Crystal record: CrCo7 (P-6m2)

The starting structure is a calculated one from the Alexandria database (agm005547974).

Structure relaxed by PBEsol in the program VASP. Relaxed separately: the machine-learned potential MACE-MPA-0.

Computing times, on virtual CPUs of a shared AMD EPYC server
Method | k-points | One run
PBEsol (VASP) | 8×8×9 | not given
TM (VASP) | 8×8×9 | not given
r2SCAN (our DFT code) | 8×8×9 | 1.8 min on 1 CPU
MACE-MPA-0 | n/a | under 1 s on 1 CPU
PBEsol+DMFT (w2dynamics) | 14×14×14 | not given
One run is the wall time to compute the 8-atom cell from scratch, at fixed geometry with those k-points, plus any analysis of its bands, orbitals and charges, which differs between methods. DMFT's k-points and times are for primitive cells, which can have fewer atoms, and one run covers its bands and all the iterations of its loop.

Bulk CrCo7 was computed with parallel spins. At its relaxed geometry under PBEsol, one antiparallel start ends about 40 meV per magnetic atom higher, and no other order was tried.

Property | Method and value
Formation energy (eV/atom) | MACE-MPA-0 gives 0.039
Volume per atom (Å³) | MACE-MPA-0 gives 10.83
Bulk modulus (GPa) | MACE-MPA-0 gives 201

The hybrid HSE06 in our DFT code has no result, as its electronic state failed the program's own checks. The hybrid HSEsol in our DFT code has no result, as its electronic state failed the program's own checks. Dynamical mean-field theory (PBEsol+DMFT in w2dynamics; U = 7.3 eV and J = 0.88 eV on Co d; U = 4.5 eV and J = 0.7 eV on Cr d) describes the paramagnet at 600 K. Such results depend on U and J. The paramagnet is a Fermi liquid. It has a mass enhancement of 1.7 and no large unscreened d moment.

At 0 K, PBEsol in our DFT code finds no imaginary vibration at the zone centre.

data_CrCo7
_symmetry_space_group_name_H-M 'P-6m2'
_symmetry_Int_Tables_number 187
_cell_length_a 4.92
_cell_length_b 4.92
_cell_length_c 3.922
_cell_angle_alpha 90
_cell_angle_beta 90
_cell_angle_gamma 120
loop_
_atom_site_label
_atom_site_fract_x
_atom_site_fract_y
_atom_site_fract_z
Cr1 0.6667 0.3333 0
Co1 0 0 0.5
Co2 0.1661 0.3321 0
Co3 0.0022 0.5011 0.5